Computed properties of PbYGaO4 (I4mm)

PbYGaO4 was built from CaYAlO4 (I4mm) by replacing Al by Ga, then replacing Ca by Pb.

Method
PBE: plane-wave DFT (Quantum ESPRESSO), gave the structure
HSE06@PBE: hybrid DFT (GPAW), at the PBE geometry
MACE-MPA-0+D3(BJ): machine-learned potential, relaxed for itself
r2SCAN: meta-GGA DFT (GPAW), at the PBE geometry

A machine-learned potential finds that this structure, once disturbed, distorts and gains at least 84 meV per atom. Spin-orbit coupling is left out of the properties listed below, though the crystal holds Pb.

Properties
Band gap (eV): PBE gives 1.64, HSE06@PBE gives 2.44, r2SCAN gives 1.94
Formation energy (eV/atom): PBE gives −2.096, MACE-MPA-0+D3(BJ) gives −2.345
Volume per atom (Å³): PBE gives 13.65, MACE-MPA-0+D3(BJ) gives 12.94
Bulk modulus (GPa): MACE-MPA-0+D3(BJ) gives 138
Highest TO phonon at Γ (cm⁻¹): MACE-MPA-0+D3(BJ) gives 624

In PBE the gap is direct; the valence edge is mainly O p and Pb s.

Stability
At 0 K, PBE finds a vibration that is very soft or unstable.

Structure
The crystal is tetragonal, I4mm (No. 107), with a = 3.714 Å, c = 13.855 Å. Its sites are O 2a (0, 0, 0.1760), 2a (0, 0, 0.8386), 4b (0, 1/2, 0.0242); Ga 2a (0, 0, 0.9797); Pb 2a (0, 0, 0.3340); Y 2a (0, 0, 0.6233). Y has 4 O at 2.31 Å; Ga has 5 O at 1.96 Å; Pb has 5 O at 2.19 to 2.63 Å.

Computing times, on virtual CPUs of a shared server
Method | k-points | One run
PBE (Quantum ESPRESSO) | 6×6×6 | not given
r2SCAN (GPAW) | 6×6×6 | 10 min on 2 CPUs
HSE06@PBE (GPAW) | 4×4×4 | 10 min on 2 CPUs
MACE-MPA-0+D3(BJ) | n/a | 1 s on 1 CPU
One run is the wall time to compute the 7-atom cell from scratch, at fixed geometry with those k-points, plus any analysis of its bands, orbitals and charges, which differs between methods.